Relaxed structures: ZnGeAs2

The amount of Ta in ZnGeAs2 was varied, by putting it in place of one Ge atom in cells of 64, 40 and 16 atoms. In each cell the atoms and the lattice relaxed.

ZnGeAs2 (I-42d), relaxed in optB86b-vdW (VASP):
{"group": "I-42d", "cell": {"a": 5.724, "c": 11.33}, "sites": [["As", "8d", 0.2476, 0.25, 0.125], ["Ge", "4b", 0, 0, 0.5], ["Zn", "4a", 0, 0, 0]]}

ZnGeAs2 (I-42d), relaxed in r2SCAN+D3(BJ)-ATM (our DFT code):
{"group": "I-42d", "cell": {"a": 5.65, "c": 11.155}, "sites": [["As", "8d", 0.2492, 0.25, 0.625], ["Ge", "4b", 0, 0, 0.5], ["Zn", "4a", 0, 0, 0]]}

ZnGeAs2 (I-42d), relaxed in SCAN+rVV10 (VASP):
{"group": "I-42d", "cell": {"a": 5.642, "c": 11.172}, "sites": [["As", "8d", 0.2494, 0.25, 0.125], ["Ge", "4b", 0, 0, 0.5], ["Zn", "4a", 0, 0, 0]]}

ZnGeAs2 (I-42d), relaxed in rev-vdW-DF2 (CP2K):
{"group": "I-42d", "cell": {"a": 5.76, "c": 11.39}, "sites": [["As", "8d", 0.2486, 0.25, 0.125], ["Ge", "4b", 0, 0, 0.5], ["Zn", "4a", 0, 0, 0]]}

Ta substituting for Ge in ZnGeAs2 (I-42d), 6.25% Ta, spin-polarized, relaxed in r2SCAN (our DFT code):
{"group": "I-4", "cell": {"a": 11.349, "c": 22.488}, "sites": [["As", "8g", 0.1228, 0.6268, 0.3113], ["As", "8g", 0.1231, 0.1287, 0.0642], ["As", "8g", 0.1236, 0.1256, 0.5625], ["As", "8g", 0.1239, 0.3755, 0.437], ["As", "8g", 0.1243, 0.3745, 0.9378], ["As", "8g", 0.1245, 0.874, 0.1873], ["As", "8g", 0.1245, 0.874, 0.6875], ["As", "8g", 0.1245, 0.3745, 0.6879], ["Ge", "2b", 0, 0, 0.5], ["Ge", "4f", 0, 0.5, 0.0002], ["Ge", "8g", 0.0008, 0.7489, 0.6248], ["Ge", "8g", 0.0012, 0.2543, 0.1267], ["Ge", "8g", 0.2495, 0.2497, 0.7504], ["Ta", "2a", 0, 0, 0], ["Zn", "2c", 0, 0.5, 0.25], ["Zn", "2d", 0, 0.5, 0.75], ["Zn", "4e", 0, 0, 0.2499], ["Zn", "8g", 0.0003, 0.7514, 0.375], ["Zn", "8g", 0.001, 0.7495, 0.8745], ["Zn", "8g", 0.2478, 0.2506, 0.4997]]}

Ta substituting for Ge in ZnGeAs2 (I-42d), 6.25% Ta, spin-polarized, relaxed in PBEsol (our DFT code):
{"group": "I-4", "cell": {"a": 11.32, "c": 22.464}, "sites": [["As", "8g", 0.122, 0.6271, 0.3113], ["As", "8g", 0.1235, 0.3743, 0.4369], ["As", "8g", 0.1236, 0.1286, 0.0633], ["As", "8g", 0.1242, 0.6249, 0.8123], ["As", "8g", 0.1243, 0.3733, 0.9379], ["As", "8g", 0.1243, 0.1245, 0.8128], ["As", "8g", 0.1244, 0.875, 0.6875], ["As", "8g", 0.1246, 0.1255, 0.5626], ["Ge", "2b", 0, 0, 0.5], ["Ge", "4f", 0, 0.5, 0.0003], ["Ge", "8g", 0.0006, 0.2542, 0.1267], ["Ge", "8g", 0.0009, 0.7487, 0.6248], ["Ge", "8g", 0.2493, 0.2498, 0.7505], ["Ta", "2a", 0, 0, 0], ["Zn", "2c", 0, 0.5, 0.25], ["Zn", "2d", 0, 0.5, 0.75], ["Zn", "4e", 0, 0, 0.25], ["Zn", "8g", 0.0002, 0.7516, 0.3749], ["Zn", "8g", 0.0008, 0.7498, 0.8749], ["Zn", "8g", 0.2471, 0.2502, 0.4994]]}

Ta substituting for Ge in ZnGeAs2 (I-42d), 6.25% Ta, spin-polarized, relaxed in r2SCAN+D3(BJ)-ATM (our DFT code):
{"group": "I-4", "cell": {"a": 11.303, "c": 22.4}, "sites": [["As", "8g", 0.1226, 0.627, 0.3112], ["As", "8g", 0.1233, 0.1289, 0.0643], ["As", "8g", 0.1237, 0.1257, 0.5625], ["As", "8g", 0.1238, 0.3754, 0.437], ["As", "8g", 0.1243, 0.3743, 0.9378], ["As", "8g", 0.1244, 0.8741, 0.1873], ["As", "8g", 0.1245, 0.8741, 0.6875], ["As", "8g", 0.1246, 0.3747, 0.6879], ["Ge", "2b", 0, 0, 0.5], ["Ge", "4f", 0, 0.5, 0.0002], ["Ge", "8g", 0.0007, 0.7488, 0.6248], ["Ge", "8g", 0.0012, 0.2545, 0.1267], ["Ge", "8g", 0.2495, 0.2497, 0.7504], ["Ta", "2a", 0, 0, 0], ["Zn", "2c", 0, 0.5, 0.25], ["Zn", "2d", 0, 0.5, 0.75], ["Zn", "4e", 0, 0, 0.2499], ["Zn", "8g", 0.0003, 0.7515, 0.3751], ["Zn", "8g", 0.0009, 0.7496, 0.8745], ["Zn", "8g", 0.2479, 0.2506, 0.4997]]}

Ta substituting for Ge in ZnGeAs2 (I-42d), 6.25% Ta, spin-polarized, relaxed in HSE06 (our DFT code):
{"group": "I-4", "cell": {"a": 11.406, "c": 22.521}, "sites": [["As", "8g", 0.1217, 0.1291, 0.0644], ["As", "8g", 0.1222, 0.1257, 0.5625], ["As", "8g", 0.1229, 0.6239, 0.063], ["As", "8g", 0.1239, 0.6245, 0.5622], ["As", "8g", 0.1243, 0.6267, 0.3113], ["As", "8g", 0.1246, 0.8726, 0.1873], ["As", "8g", 0.1246, 0.373, 0.6878], ["As", "8g", 0.1246, 0.8726, 0.6875], ["Ge", "2b", 0, 0, 0.5], ["Ge", "4f", 0, 0.5, 0.0003], ["Ge", "8g", 0.0007, 0.749, 0.6249], ["Ge", "8g", 0.001, 0.2542, 0.1268], ["Ge", "8g", 0.2496, 0.2497, 0.7503], ["Ta", "2a", 0, 0, 0], ["Zn", "2c", 0, 0.5, 0.25], ["Zn", "2d", 0, 0.5, 0.75], ["Zn", "4e", 0, 0, 0.2498], ["Zn", "8g", 0.0002, 0.7513, 0.3751], ["Zn", "8g", 0.0008, 0.7494, 0.8746], ["Zn", "8g", 0.2479, 0.2507, 0.4996]]}

Ta substituting for Ge in ZnGeAs2 (I-42d), 10% Ta, spin-polarized, relaxed in r2SCAN (our DFT code):
{"group": "I-4", "cell": {"a": 12.685, "c": 11.279}, "sites": [["As", "8g", 0.049, 0.151, 0.1245], ["As", "8g", 0.0496, 0.6491, 0.8758], ["As", "8g", 0.051, 0.6498, 0.3739], ["As", "8g", 0.0529, 0.1491, 0.6304], ["As", "8g", 0.2473, 0.2478, 0.379], ["Ge", "2d", 0, 0.5, 0.75], ["Ge", "8g", 0.1003, 0.3002, 0.0007], ["Ge", "8g", 0.103, 0.7968, 0.2455], ["Ta", "2b", 0, 0, 0.5], ["Zn", "2a", 0, 0, 0], ["Zn", "2c", 0, 0.5, 0.25], ["Zn", "8g", 0.0965, 0.3002, 0.5014], ["Zn", "8g", 0.1004, 0.7992, 0.752]]}

Ta substituting for Ge in ZnGeAs2 (I-42d), 10% Ta, spin-polarized, relaxed in PBEsol (our DFT code):
{"group": "I-4", "cell": {"a": 12.641, "c": 11.259}, "sites": [["As", "8g", 0.0495, 0.1498, 0.1248], ["As", "8g", 0.0502, 0.6492, 0.3739], ["As", "8g", 0.0503, 0.65, 0.8755], ["As", "8g", 0.0525, 0.1494, 0.6289], ["As", "8g", 0.2462, 0.2474, 0.3794], ["Ge", "2d", 0, 0.5, 0.75], ["Ge", "8g", 0.1003, 0.2999, 0.0009], ["Ge", "8g", 0.1031, 0.7967, 0.2456], ["Ta", "2b", 0, 0, 0.5], ["Zn", "2a", 0, 0, 0], ["Zn", "2c", 0, 0.5, 0.25], ["Zn", "8g", 0.0962, 0.3007, 0.5015], ["Zn", "8g", 0.1003, 0.7995, 0.7512]]}

Ta substituting for Ge in ZnGeAs2 (I-42d), 10% Ta, spin-polarized, relaxed in r2SCAN+D3(BJ)-ATM (our DFT code):
{"group": "I-4", "cell": {"a": 12.632, "c": 11.236}, "sites": [["As", "8g", 0.049, 0.151, 0.1245], ["As", "8g", 0.0498, 0.6491, 0.8759], ["As", "8g", 0.0509, 0.6498, 0.3738], ["As", "8g", 0.0529, 0.1493, 0.6307], ["As", "8g", 0.2471, 0.2476, 0.3792], ["Ge", "2d", 0, 0.5, 0.75], ["Ge", "8g", 0.1003, 0.3003, 0.0007], ["Ge", "8g", 0.1031, 0.7966, 0.2453], ["Ta", "2b", 0, 0, 0.5], ["Zn", "2a", 0, 0, 0], ["Zn", "2c", 0, 0.5, 0.25], ["Zn", "8g", 0.0964, 0.3, 0.5015], ["Zn", "8g", 0.1005, 0.7992, 0.7521]]}

Ta substituting for Ge in ZnGeAs2 (I-42d), 10% Ta, spin-polarized, relaxed in HSE06 (our DFT code):
{"group": "I-4", "cell": {"a": 12.747, "c": 11.298}, "sites": [["As", "8g", 0.0484, 0.6485, 0.8758], ["As", "8g", 0.0485, 0.1522, 0.1245], ["As", "8g", 0.0522, 0.6504, 0.3739], ["As", "8g", 0.0539, 0.148, 0.6309], ["As", "8g", 0.2484, 0.2485, 0.3791], ["Ge", "2d", 0, 0.5, 0.75], ["Ge", "8g", 0.1003, 0.3002, 0.0006], ["Ge", "8g", 0.1028, 0.7965, 0.2453], ["Ta", "2b", 0, 0, 0.5], ["Zn", "2a", 0, 0, 0], ["Zn", "2c", 0, 0.5, 0.25], ["Zn", "8g", 0.0964, 0.3002, 0.5014], ["Zn", "8g", 0.1004, 0.7992, 0.7519]]}

Ta substituting for Ge in ZnGeAs2 (I-42d), 25% Ta, relaxed in r2SCAN (our DFT code):
16
Lattice="2.8338 -2.8474 -5.6763 2.8338 -2.8474 5.6763 -5.683 -5.71 0" pbc="T T T"
Zn -2.845 -5.706 -2.829
Ta -0.004 -2.851 -2.819
As -1.392 -7.094 -1.448
As 1.46 -4.241 -1.388
Ge -2.792 -8.503 -0.006
Zn 0.017 -5.707 0.004
Zn 5.643 -5.69 0.004
As -1.445 -9.958 1.431
As -4.264 -7.121 1.413
As 1.422 -7.149 1.431
As -1.427 -4.291 1.413
Ge -2.845 -5.706 2.822
Zn -0.004 -2.851 2.816
As -1.465 -7.165 4.228
As 1.366 -4.309 4.289
Ge -0.064 -5.757 5.67

Ta substituting for Ge in ZnGeAs2 (I-42d), 25% Ta, relaxed in PBEsol (our DFT code):
16
Lattice="2.8192 -2.8378 -5.6573 2.8192 -2.8378 5.6573 -5.6587 -5.696 0" pbc="T T T"
Zn -2.834 -5.691 -2.821
Ta -0.005 -2.843 -2.809
As -1.381 -7.054 -1.444
As 1.454 -4.233 -1.385
Ge -2.782 -8.47 -0.008
Zn 0.026 -5.687 0.005
Zn 5.602 -5.675 0.005
As -1.439 -9.929 1.431
As 1.409 -7.129 1.431
As -1.404 -4.281 1.408
As 1.393 -1.405 1.408
Ge -2.834 -5.691 2.81
Zn -0.005 -2.843 2.807
As -1.468 -7.166 4.213
As 1.355 -4.291 4.272
Ge -0.068 -5.75 5.649

Ta substituting for Ge in ZnGeAs2 (I-42d), 25% Ta, relaxed in optB86b-vdW (VASP):
16
Lattice="2.8533 -2.8719 -5.7209 2.8533 -2.8719 5.7209 -5.7287 -5.7657 0" pbc="T T T"
Zn -2.87 -5.76 -2.853
Ta -0.006 -2.877 -2.844
As -1.397 -7.134 -1.458
As 1.461 -4.284 -1.412
Ge -2.819 -8.576 -0.009
Zn 0.027 -5.752 0.006
Zn 5.668 -5.747 0.006
As -1.416 -4.333 1.425
As 1.405 -1.422 1.425
As -1.458 -10.059 1.455
As 1.425 -7.205 1.455
Ge -2.87 -5.76 2.842
Zn -0.006 -2.877 2.84
As -1.489 -7.259 4.263
As 1.382 -4.343 4.309
Ge -0.067 -5.816 5.712

Ta substituting for Ge in ZnGeAs2 (I-42d), 25% Ta, relaxed in r2SCAN+D3(BJ)-ATM (our DFT code):
16
Lattice="2.8214 -2.8353 -5.6554 2.8214 -2.8353 5.6554 -5.658 -5.6858 0" pbc="T T T"
Zn -2.833 -5.682 -2.818
Ta -0.004 -2.839 -2.808
As -1.384 -7.061 -1.444
As 1.458 -4.225 -1.379
Ge -2.777 -8.465 -0.007
Zn 0.018 -5.681 0.004
Zn 5.617 -5.667 0.004
As -1.436 -9.914 1.424
As -4.246 -7.091 1.407
As 1.413 -7.12 1.424
As -1.419 -4.273 1.407
Ge -2.833 -5.682 2.811
Zn -0.004 -2.839 2.806
As -1.46 -7.138 4.212
As 1.356 -4.288 4.276
Ge -0.067 -5.735 5.649

Ta substituting for Ge in ZnGeAs2 (I-42d), 25% Ta, relaxed in HSE06 (our DFT code):
16
Lattice="2.8456 -2.8578 -5.6845 2.8456 -2.8578 5.6845 -5.7092 -5.7335 0" pbc="T T T"
Zn -2.859 -5.729 -2.815
Ta -0.005 -2.862 -2.822
As -1.394 -7.139 -1.45
As 1.473 -4.244 -1.389
Ge 2.773 -8.634 -0.011
Ge -2.8 -8.54 -0.011
Zn 0.021 -5.73 0.005
Zn 5.661 -5.71 0.005
As -4.263 -7.15 1.406
As 1.445 -7.183 1.446
As -1.455 -4.308 1.406
As 4.237 -4.257 1.446
Ge -2.859 -5.729 2.819
Zn -0.005 -2.862 2.805
As -1.478 -7.176 4.234
As 1.364 -4.339 4.295

Ta substituting for Ge in ZnGeAs2 (I-42d), 25% Ta, relaxed in rev-vdW-DF2 (CP2K):
16
Lattice="2.8723 -2.8907 -5.7525 2.8723 -2.8907 5.7525 -5.7631 -5.8 0" pbc="T T T"
Ta -0.005 -2.895 -2.852
Zn -2.886 -5.795 -2.834
As -1.398 -7.192 -1.459
As 1.475 -4.312 -1.43
Ge -2.833 -8.638 -0.008
Zn 0.042 -5.796 0.004
Zn 5.694 -5.777 0.004
As -4.343 -7.225 1.419
As -1.429 -4.366 1.419
As -1.468 -10.119 1.478
As 1.44 -7.253 1.478
Zn -0.005 -2.895 2.825
Ge -2.886 -5.795 2.851
As -1.502 -7.289 4.293
As 1.388 -4.369 4.323
Ge -0.067 -5.843 5.745
